Relaxed structures from a DFT study of Pb on Sn's site in SnO (P4/nmm)

They can include metastable forms and reference structures, such as a clean host or a free molecule. Learned potentials proposed many of the starting structures, and made any amorphous part.

A periodic cell (24 O, 1 Pb and 23 Sn atoms), relaxed in r2SCAN+rVV10:
48
Lattice="7.5891 -3.7946 4.7668 3.7946 7.5891 -4.7668 -3.7946 7.5891 4.7668" pbc="T T T"
Sn 2.851 2.843 -1.157
Sn 2.85 6.638 -1.128
Sn 6.648 6.654 -1.133
Sn 2.843 10.439 -1.129
O 0.956 2.906 -0.041
O 4.76 2.864 0.001
O 10.375 4.746 -0.038
O 2.87 4.759 0
O 6.645 4.758 -0.028
O 0.954 6.64 -0.017
O 4.753 6.655 0.02
O 2.849 8.538 0.019
O 6.639 8.553 0.03
O 0.949 10.436 -0.014
O 4.742 10.431 0.023
O 0.948 14.175 -0.041
Sn 4.76 0.951 1.14
Sn 8.53 4.744 1.134
Sn 0.949 4.751 1.138
Sn 0.942 12.331 1.138
Sn 4.758 4.747 1.151
Sn 0.942 8.539 1.151
Sn 4.743 8.543 1.186
Pb 0.95 0.951 1.267
Sn 6.643 -0.945 3.608
Sn 2.844 2.849 3.64
Sn 6.636 2.846 3.6
Sn -0.947 6.645 3.612
Sn 2.834 6.626 3.605
Sn 6.628 6.638 3.608
Sn 2.841 10.432 3.598
Sn 6.634 10.432 3.615
O -0.887 8.54 4.734
O 2.842 8.527 4.742
O 4.729 -0.922 4.768
O 6.631 0.963 4.765
O 4.737 2.852 4.758
O -0.935 4.729 4.765
O 2.843 4.728 4.77
O 6.639 4.741 4.762
O 0.957 6.622 4.773
O 4.729 6.627 4.762
O 6.621 8.524 4.768
O 4.723 10.423 4.768
Sn 4.753 0.96 5.928
Sn 0.949 4.746 5.933
Sn 4.748 4.744 5.922
Sn 4.731 8.529 5.91

A periodic cell (24 O, 1 Pb and 23 Sn atoms, charge +2), relaxed in r2SCAN+rVV10:
48
Lattice="7.5891 -3.7946 4.7668 3.7946 7.5891 -4.7668 -3.7946 7.5891 4.7668" pbc="T T T"
Sn 3.079 3.05 -1.414
Sn 2.803 6.68 -1.059
Sn 6.588 6.663 -1.11
Sn 2.866 10.399 -1.113
O 2.58 1.266 -0.127
O 1.438 2.344 -0.11
O 4.779 2.848 -0.076
O 2.822 4.742 -0.055
O 0.957 10.447 -0.055
O 8.542 2.849 0.041
O 6.626 4.764 -0.021
O 10.359 4.782 0.029
O 0.959 14.194 -0.018
O 4.7 6.64 0.058
O 0.934 6.654 0.097
O 2.824 8.543 0.084
O 6.611 8.539 0.103
O 4.729 10.435 0.107
Sn 0.969 12.312 1.081
Sn 4.82 1.038 1.17
Sn 4.753 4.741 1.152
Sn 1.026 4.809 1.213
Sn 8.482 4.761 1.162
Sn 4.727 8.544 1.25
Sn 0.906 8.598 1.169
Pb 0.764 0.778 1.511
Sn -1.037 6.602 3.536
Sn 6.532 -1.034 3.558
Sn 6.675 2.811 3.621
Sn 2.82 6.686 3.619
Sn 6.631 6.652 3.557
Sn 2.92 10.436 3.601
Sn 6.625 10.45 3.622
Sn 2.822 2.83 3.692
O 4.702 -0.907 4.699
O -0.923 4.732 4.672
O 6.65 4.75 4.696
O 4.743 6.644 4.709
O 6.647 8.54 4.742
O 6.863 0.728 4.771
O 4.801 2.78 4.768
O 2.777 4.802 4.774
O 0.738 6.85 4.753
O 2.866 8.528 4.815
Sn 4.759 0.908 5.929
Sn 0.897 4.796 5.911
Sn 4.772 4.774 5.888
Sn 4.783 8.522 5.918

A periodic cell (50 O, 1 Pb and 49 Sn atoms), relaxed in r2SCAN+rVV10:
100
Lattice="0 -11.3837 4.7668 -7.5891 3.7946 9.5336 -11.3837 3.7946 -4.7668" pbc="T T T"
Sn -12.336 -0.954 -1.154
Sn -8.521 -0.951 -1.157
Sn -12.335 2.837 -1.114
Sn -8.526 2.843 -1.11
O -10.433 -4.681 -0.031
O -12.342 -2.832 0.007
O -8.518 -2.832 0.001
O -4.744 -2.845 0.001
O -2.851 -0.959 0.006
O -10.427 -0.944 -0.016
O -6.626 -0.94 0.005
O -12.328 0.95 0.004
O -8.527 0.953 0.004
O -4.736 0.957 -0.01
O -14.223 2.844 0.003
O -10.429 2.845 0.032
Sn -6.632 -6.642 1.134
Sn -10.428 -2.832 1.14
Sn -2.849 -2.849 1.148
Sn -2.849 0.954 1.141
Sn -6.635 -2.844 1.151
Sn -14.23 0.943 1.161
Sn -10.428 0.936 1.16
Sn -6.622 0.948 1.155
Sn -14.236 4.743 1.168
Pb -10.432 -6.639 1.298
Sn -4.733 -8.525 3.611
Sn -0.942 -8.535 3.607
Sn -4.745 -4.733 3.622
Sn -12.33 -0.946 3.614
Sn -8.534 -0.944 3.611
Sn -4.745 -0.949 3.617
Sn -16.114 2.848 3.619
Sn -12.322 2.842 3.62
Sn -8.538 2.847 3.623
Sn -12.337 -4.738 3.651
Sn -8.532 -4.734 3.652
O -1.003 -10.43 4.731
O -18.025 6.581 4.736
O -6.636 -8.533 4.769
O -2.849 -8.516 4.768
O -12.329 -6.642 4.798
O -8.536 -6.637 4.799
O -4.748 -6.628 4.772
O -14.225 -4.745 4.769
O -10.435 -4.745 4.799
O -6.648 -4.734 4.777
O -2.85 -4.735 4.771
O -12.331 -2.85 4.769
O -8.539 -2.845 4.771
O -4.745 -2.839 4.783
O -10.431 -0.953 4.766
O -14.225 -0.949 4.771
O -6.642 -0.945 4.772
O -12.323 0.945 4.769
O -8.535 0.948 4.77
O -4.742 0.947 4.772
O -16.121 0.954 4.773
O -14.214 2.841 4.768
O -10.428 2.843 4.776
O -6.64 2.845 4.771
O -16.109 4.731 4.773
O -12.322 4.733 4.771
Sn -6.632 -6.637 5.931
Sn -2.844 -6.636 5.919
Sn -14.235 -2.841 5.926
Sn -10.435 -2.837 5.932
Sn -6.639 -2.833 5.931
Sn -14.222 0.949 5.923
Sn -10.429 0.946 5.926
Sn -6.641 0.952 5.93
Sn -18.025 4.73 5.904
Sn -14.222 4.739 5.918
Sn -10.433 -6.641 5.954
Sn -4.745 -8.539 8.382
Sn -12.333 -4.755 8.384
Sn -16.129 -4.745 8.379
Sn -8.537 -4.743 8.394
Sn -4.742 -4.738 8.394
Sn -16.129 -0.949 8.383
Sn -12.339 -0.944 8.383
Sn -8.547 -0.946 8.381
Sn -12.323 2.844 8.382
Sn -8.535 2.847 8.378
O -8.535 -6.64 9.543
O -4.743 -6.641 9.539
O -14.219 -4.763 9.535
O -10.437 -4.746 9.537
O -6.639 -4.74 9.543
O -12.337 -2.85 9.519
O -16.071 -2.849 9.498
O -8.541 -2.842 9.537
O -10.446 -0.952 9.531
O -14.222 -0.935 9.538
O -6.64 -0.948 9.516
O -8.555 0.937 9.536
Sn -10.432 -6.64 10.697
Sn -6.638 -6.641 10.694
Sn -10.443 -2.845 10.681
Sn -6.64 -2.836 10.684

A periodic cell (24 O, 1 Pb and 23 Sn atoms, charge +2), relaxed in DD-RSH-CAM:
48
Lattice="7.5891 -3.7946 4.7668 3.7946 7.5891 -4.7668 -3.7946 7.5891 4.7668" pbc="T T T"
Sn 3.062 3.13 -1.361
Sn 6.516 6.682 -1.076
Sn 2.826 10.452 -1.073
Sn 2.762 6.701 -1.02
O 4.746 2.922 -0.09
O 2.063 1.836 -0.033
O 8.527 2.93 -0.005
O 2.708 4.746 -0.046
O 6.602 4.819 0.005
O 0.904 10.489 -0.044
O 2.835 12.335 0.02
O 0.921 14.207 -0.028
O 4.626 6.637 0.076
O 0.91 6.71 0.123
O 6.551 8.535 0.112
O 2.787 8.593 0.068
O 4.714 10.465 0.064
Sn 4.871 0.992 1.083
Sn 4.719 4.748 1.146
Sn 8.475 4.793 1.109
Sn 0.875 8.651 1.146
Sn 0.906 12.35 1.072
Sn 0.927 4.915 1.222
Sn 4.679 8.586 1.219
Pb 0.692 0.788 1.454
Sn 6.436 -0.944 3.546
Sn -0.98 6.542 3.611
Sn 2.846 6.635 3.635
Sn 6.575 6.674 3.61
Sn 2.883 10.505 3.594
Sn 6.62 10.478 3.62
Sn 2.82 2.817 3.699
Sn 6.64 2.849 3.652
O 6.574 -2.718 4.749
O 4.659 -0.859 4.655
O 6.61 4.776 4.718
O -0.742 8.401 4.7
O 2.856 8.589 4.688
O 6.587 8.571 4.727
O 6.839 0.77 4.762
O 4.799 2.737 4.76
O 2.865 4.708 4.76
O 0.967 6.638 4.75
O 4.706 6.659 4.773
Sn 4.697 0.928 5.907
Sn 0.965 4.771 5.889
Sn 4.752 4.76 5.881
Sn 4.736 8.584 5.857

A periodic cell (24 O, 1 Pb and 23 Sn atoms), relaxed in HSE06:
48
Lattice="7.5891 -3.7946 4.7668 3.7946 7.5891 -4.7668 -3.7946 7.5891 4.7668" pbc="T T T"
Sn 2.851 2.842 -1.151
Sn 2.85 6.637 -1.121
Sn 6.65 6.655 -1.122
Sn 2.843 10.438 -1.123
O 8.518 2.834 0.004
O 0.956 2.906 -0.042
O 4.76 2.863 0
O 10.374 4.747 -0.037
O 2.869 4.759 -0.003
O 6.644 4.759 -0.027
O 0.955 6.64 -0.018
O 4.754 6.654 0.019
O 2.848 8.537 0.016
O 6.638 8.554 0.031
O 0.95 10.436 -0.015
O 4.742 10.431 0.022
O 0.948 14.175 -0.041
Sn 4.758 0.95 1.13
Sn 4.757 4.746 1.141
Sn 8.529 4.745 1.127
Sn 0.95 4.751 1.129
Sn 0.943 8.539 1.142
Sn 0.943 12.331 1.129
Sn 4.741 8.543 1.176
Pb 0.951 0.95 1.258
Sn 6.641 -0.945 3.617
Sn 6.635 2.846 3.61
Sn -0.947 6.644 3.619
Sn 2.836 6.626 3.615
Sn 6.627 6.638 3.617
Sn 2.843 10.432 3.608
Sn 6.633 10.433 3.624
Sn 2.846 2.85 3.65
O -0.888 8.54 4.732
O 2.842 8.528 4.743
O 4.73 -0.921 4.77
O 6.631 0.963 4.766
O 4.738 2.852 4.761
O -0.936 4.728 4.762
O 2.843 4.729 4.771
O 6.638 4.742 4.763
O 0.958 6.621 4.772
O 4.73 6.627 4.765
O 6.621 8.524 4.769
Sn 4.753 0.961 5.921
Sn 0.947 4.745 5.922
Sn 4.748 4.745 5.915
Sn 4.731 8.53 5.903

A periodic cell (24 O, 1 Pb and 23 Sn atoms, charge +2), relaxed in HSE06:
48
Lattice="7.5891 -3.7946 4.7668 3.7946 7.5891 -4.7668 -3.7946 7.5891 4.7668" pbc="T T T"
Sn 3.058 3.129 -1.39
Sn 6.513 6.672 -1.101
Sn 2.831 10.451 -1.102
Sn 2.746 6.701 -1.043
O 4.735 2.926 -0.086
O 0.909 10.49 -0.054
O 2.018 1.85 -0.043
O 8.535 2.937 0.005
O 2.692 4.741 -0.049
O 6.602 4.815 0.013
O 2.839 12.331 0.02
O 0.924 14.216 -0.022
O 4.616 6.634 0.071
O 0.902 6.709 0.137
O 6.552 8.528 0.107
O 2.786 8.594 0.072
O 4.716 10.462 0.066
Sn 4.851 1 1.106
Sn 8.482 4.805 1.134
Sn 0.91 12.355 1.088
Sn 4.707 4.747 1.162
Sn 4.68 8.581 1.244
Sn 0.872 8.655 1.165
Sn 0.936 4.906 1.259
Pb 0.691 0.782 1.483
Sn 6.46 -0.951 3.521
Sn 6.652 2.842 3.637
Sn -0.982 6.545 3.585
Sn 2.844 6.644 3.615
Sn 6.576 6.68 3.585
Sn 2.883 10.508 3.581
Sn 6.627 10.485 3.611
Sn 2.821 2.816 3.677
O 4.665 -0.867 4.636
O 6.611 4.776 4.703
O 0.957 6.651 4.748
O -0.754 8.407 4.681
O 2.858 8.597 4.697
O 6.59 8.573 4.727
O 6.594 -2.708 4.758
O 6.861 0.74 4.773
O 4.807 2.728 4.759
O 2.866 4.713 4.76
O 4.708 6.663 4.777
Sn 4.706 0.91 5.921
Sn 0.964 4.776 5.912
Sn 4.758 4.755 5.896
Sn 4.738 8.591 5.884

A periodic cell (24 O, 1 Pb and 23 Sn atoms), relaxed in DD-RSH-CAM:
48
Lattice="7.5891 -3.7946 4.7668 3.7946 7.5891 -4.7668 -3.7946 7.5891 4.7668" pbc="T T T"
Sn 2.86 2.85 -1.143
Sn 2.846 6.631 -1.096
Sn 6.649 6.658 -1.114
Sn 2.853 10.438 -1.114
O 0.961 2.918 -0.064
O 10.361 4.75 -0.053
O 8.507 2.823 0.01
O 4.765 2.858 0.003
O 2.871 4.758 0.013
O 6.653 4.763 -0.048
O 0.954 6.638 -0.002
O 4.755 6.652 0.021
O 2.851 8.535 0.015
O 0.959 10.439 -0.034
O 4.751 10.423 0.009
O 0.955 14.171 -0.044
Sn 4.761 0.954 1.131
Sn 0.946 4.744 1.121
Sn 4.766 4.74 1.122
Sn 8.529 4.74 1.106
Sn 0.944 8.547 1.126
Sn 0.953 12.329 1.112
Pb 0.947 0.962 1.249
Sn 4.751 8.542 1.154
Sn 6.637 -0.936 3.632
Sn 6.638 2.84 3.634
Sn 2.822 6.631 3.635
Sn 6.63 6.646 3.631
Sn -0.938 6.653 3.641
Sn 2.839 10.424 3.623
Sn 6.631 10.424 3.646
Sn 2.85 2.847 3.658
O 4.725 6.635 4.75
O -0.869 8.556 4.736
O 4.718 -0.919 4.772
O 2.842 0.964 4.78
O 6.624 0.965 4.79
O 4.734 2.852 4.76
O -0.928 4.722 4.753
O 2.835 4.72 4.754
O 6.644 4.745 4.759
O 0.956 6.621 4.8
O 2.832 8.528 4.755
O 6.616 8.519 4.802
Sn 4.738 0.961 5.91
Sn 0.947 4.731 5.904
Sn 4.744 4.752 5.882
Sn 4.719 8.526 5.902

A periodic cell (24 O, 1 Pb and 23 Sn atoms, charge +2), relaxed in DD-RSH-CAM:
48
Lattice="7.5891 -3.7946 4.7668 3.7946 7.5891 -4.7668 -3.7946 7.5891 4.7668" pbc="T T T"
Sn 3.086 3.146 -1.397
Sn 6.524 6.659 -1.09
Sn 2.842 10.434 -1.086
Sn 2.787 6.704 -1.03
O 2.003 1.865 -0.106
O 4.734 2.894 -0.077
O 2.74 4.756 -0.059
O 0.926 10.463 -0.065
O 8.551 2.913 -0.026
O 6.602 4.776 -0.008
O 0.926 14.232 -0.022
O 4.665 6.625 0.082
O 0.908 6.701 0.082
O 6.554 8.545 0.072
O 2.812 8.569 0.096
O 4.717 10.474 0.076
Sn 4.828 0.997 1.114
Sn 8.47 4.772 1.127
Sn 0.874 8.64 1.145
Sn 0.921 12.35 1.052
Sn 4.72 4.734 1.155
Sn 0.941 4.925 1.225
Sn 4.703 8.576 1.226
Pb 0.719 0.804 1.465
Sn 6.423 -0.947 3.568
Sn 6.62 2.85 3.649
Sn -0.979 6.565 3.597
Sn 2.832 6.66 3.649
Sn 6.584 6.664 3.586
Sn 2.884 10.479 3.597
Sn 6.64 10.498 3.604
Sn 2.822 2.836 3.694
O 4.643 -0.882 4.691
O -0.968 4.743 4.743
O 6.601 4.765 4.712
O -0.783 8.429 4.69
O 6.623 8.57 4.694
O 6.57 -2.71 4.791
O 6.81 0.754 4.81
O 4.782 2.754 4.797
O 2.837 4.738 4.771
O 0.936 6.657 4.772
O 4.712 6.675 4.759
O 2.843 8.581 4.752
Sn 4.689 0.923 5.925
Sn 0.937 4.777 5.9
Sn 4.743 4.775 5.894
Sn 4.766 8.587 5.859

A periodic cell (24 O and 24 Sn atoms), relaxed in DD-RSH-CAM:
48
Lattice="7.5891 -3.7946 4.7668 3.7946 7.5891 -4.7668 -3.7946 7.5891 4.7668" pbc="T T T"
Sn 2.843 2.829 -1.148
Sn 2.852 6.642 -1.129
Sn 6.62 6.642 -1.137
Sn 2.856 10.449 -1.144
O 0.964 2.83 -0.023
O 4.733 2.837 -0.012
O 2.84 4.728 -0.03
O 6.625 4.738 -0.015
O 0.95 6.649 -0.005
O 4.733 6.636 0.031
O 6.629 8.539 -0.006
O 2.856 8.555 -0.016
O 0.951 10.441 -0.034
Sn 0.949 0.951 1.124
Sn 4.755 0.952 1.128
Sn 0.958 4.735 1.111
Sn 4.737 4.73 1.124
Sn 8.534 4.747 1.11
Sn 0.954 8.55 1.114
Sn 4.744 8.55 1.132
Sn 0.952 12.339 1.125
Sn 6.654 -0.955 3.631
Sn 2.858 2.84 3.624
Sn 6.64 2.838 3.637
Sn -0.946 6.648 3.638
Sn 6.633 6.649 3.638
Sn 2.863 6.658 3.623
Sn 2.836 10.437 3.623
Sn 6.648 10.442 3.633
O 4.731 -0.957 4.729
O 2.872 4.746 4.727
O 0.978 6.646 4.75
O 4.744 10.449 4.748
O 6.638 -2.843 4.763
O 6.649 0.936 4.776
O 4.752 2.824 4.78
O 0.964 2.856 4.753
O 6.632 4.743 4.76
O -0.942 4.756 4.768
O -2.849 6.645 4.764
O 4.744 6.658 4.788
O -0.939 8.53 4.771
O 2.848 8.556 4.764
O 6.644 8.551 4.771
Sn 4.738 0.931 5.889
Sn 0.972 4.749 5.879
Sn 4.743 4.744 5.896
Sn 4.745 8.555 5.899
